Relaxed structures: Cu3In

In Cu3In, every In atom was replaced by Ti, Ag or Sn. Each began in the structure of Cu3In, and the atoms and the lattice relaxed within its symmetry.

Cu3In (Pmmn), relaxed in r2SCAN (our DFT code):
{"group": "Pmmn", "origin": 2, "cell": {"a": 4.304, "b": 5.406, "c": 4.754}, "sites": [["Cu", "2a", 0.25, 0.25, 0.2032], ["Cu", "4e", 0.25, 0.5037, 0.6535], ["In", "2b", 0.25, 0.75, 0.152]]}

Cu3In (Pmmn), relaxed in PBEsol (our DFT code):
{"group": "Pmmn", "origin": 2, "cell": {"a": 4.283, "b": 5.379, "c": 4.73}, "sites": [["Cu", "2a", 0.25, 0.25, 0.2022], ["Cu", "4e", 0.25, 0.5035, 0.6539], ["In", "2b", 0.25, 0.75, 0.1521]]}

Cu3In (Pmmn), relaxed in BEEF-vdW (VASP):
{"group": "Pmmn", "origin": 2, "cell": {"a": 4.387, "b": 5.541, "c": 4.889}, "sites": [["Cu", "2a", 0.25, 0.25, 0.2055], ["Cu", "4e", 0.25, 0.5046, 0.6526], ["In", "2b", 0.25, 0.75, 0.1503]]}

Cu3In (Pmmn), relaxed in HSE06 (our DFT code):
{"group": "Pmmn", "origin": 2, "cell": {"a": 4.376, "b": 5.465, "c": 4.787}, "sites": [["Cu", "2a", 0.25, 0.25, 0.1965], ["Cu", "4e", 0.25, 0.5036, 0.6544], ["In", "2b", 0.25, 0.75, 0.1538]]}

Cu3Ti (Pmmn), relaxed in r2SCAN (our DFT code):
{"group": "Pmmn", "origin": 2, "cell": {"a": 4.27, "b": 5.385, "c": 4.383}, "sites": [["Cu", "2a", 0.25, 0.25, 0.1827], ["Cu", "4e", 0.25, 0.0036, 0.6673], ["Ti", "2b", 0.25, 0.75, 0.1603]]}

Cu3Ti (Pmmn), relaxed in BEEF-vdW (VASP):
{"group": "Pmmn", "origin": 2, "cell": {"a": 4.347, "b": 5.479, "c": 4.46}, "sites": [["Cu", "2a", 0.25, 0.25, 0.1802], ["Cu", "4e", 0.25, 0.0034, 0.6684], ["Ti", "2b", 0.25, 0.75, 0.1615]]}

Cu3Ti (Pmmn), relaxed in HSE06 (our DFT code):
{"group": "Pmmn", "origin": 2, "cell": {"a": 4.318, "b": 5.417, "c": 4.41}, "sites": [["Cu", "2a", 0.25, 0.25, 0.179], ["Cu", "4e", 0.25, 0.0054, 0.666], ["Ti", "2b", 0.25, 0.75, 0.1578]]}

Cu3Ag (Pmmn), relaxed in PBEsol (our DFT code):
{"group": "Pmmn", "origin": 2, "cell": {"a": 4.257, "b": 5.234, "c": 4.566}, "sites": [["Ag", "2b", 0.25, 0.75, 0.1553], ["Cu", "2a", 0.25, 0.25, 0.1846], ["Cu", "4e", 0.25, 0.0005, 0.6573]]}

Cu3Ag (Pmmn), relaxed in BEEF-vdW (VASP):
{"group": "Pmmn", "origin": 2, "cell": {"a": 4.38, "b": 5.394, "c": 4.727}, "sites": [["Ag", "2b", 0.25, 0.75, 0.153], ["Cu", "2a", 0.25, 0.25, 0.1878], ["Cu", "4e", 0.25, 0.5001, 0.6558]]}

Cu3Ag (Pmmn), relaxed in HSE06 (our DFT code):
{"group": "Pmmn", "origin": 2, "cell": {"a": 4.332, "b": 5.353, "c": 4.661}, "sites": [["Ag", "2b", 0.25, 0.75, 0.1546], ["Cu", "2a", 0.25, 0.25, 0.183], ["Cu", "4e", 0.25, 0.0003, 0.656]]}

Cu3Sn (Pmmn), relaxed in r2SCAN (our DFT code):
{"group": "Pmmn", "origin": 2, "cell": {"a": 4.28, "b": 5.477, "c": 4.788}, "sites": [["Cu", "2a", 0.25, 0.25, 0.2012], ["Cu", "4e", 0.25, 0.5033, 0.655], ["Sn", "2b", 0.25, 0.75, 0.1577]]}

Cu3Sn (Pmmn), relaxed in BEEF-vdW (VASP):
{"group": "Pmmn", "origin": 2, "cell": {"a": 4.374, "b": 5.589, "c": 4.906}, "sites": [["Cu", "2a", 0.25, 0.25, 0.2026], ["Cu", "4e", 0.25, 0.5032, 0.6544], ["Sn", "2b", 0.25, 0.75, 0.1557]]}

Cu3Sn (Pmmn), relaxed in HSE06 (our DFT code):
{"group": "Pmmn", "origin": 2, "cell": {"a": 4.361, "b": 5.477, "c": 4.829}, "sites": [["Cu", "2a", 0.25, 0.25, 0.1909], ["Cu", "4e", 0.25, 0.5014, 0.657], ["Sn", "2b", 0.25, 0.75, 0.1619]]}

Cu3Ag (Pmmn), held on the lattice of Cu3In, relaxed in r2SCAN (our DFT code):
{"group": "Pmmn", "origin": 2, "cell": {"a": 4.304, "b": 5.405, "c": 4.755}, "sites": [["Ag", "2b", 0.25, 0.75, 0.1492], ["Cu", "2a", 0.25, 0.25, 0.1957], ["Cu", "4e", 0.25, 0.5025, 0.6525]]}

Cu3Ag (Pmmn), held on the lattice of Cu3In, relaxed in PBEsol (our DFT code):
{"group": "Pmmn", "origin": 2, "cell": {"a": 4.279, "b": 5.38, "c": 4.734}, "sites": [["Ag", "2b", 0.25, 0.75, 0.151], ["Cu", "2a", 0.25, 0.25, 0.1923], ["Cu", "4e", 0.25, 0.502, 0.6539]]}

Cu3Ag (Pmmn), held on the lattice of Cu3In, relaxed in BEEF-vdW (VASP):
{"group": "Pmmn", "origin": 2, "cell": {"a": 4.393, "b": 5.54, "c": 4.882}, "sites": [["Ag", "2b", 0.25, 0.75, 0.1487], ["Cu", "2a", 0.25, 0.25, 0.1968], ["Cu", "4e", 0.25, 0.5034, 0.6523]]}

Cu3Ag (Pmmn), held on the lattice of Cu3In, relaxed in HSE06 (our DFT code):
{"group": "Pmmn", "origin": 2, "cell": {"a": 4.373, "b": 5.458, "c": 4.804}, "sites": [["Ag", "2b", 0.25, 0.75, 0.1517], ["Cu", "2a", 0.25, 0.25, 0.1878], ["Cu", "4e", 0.25, 0.5015, 0.6535]]}
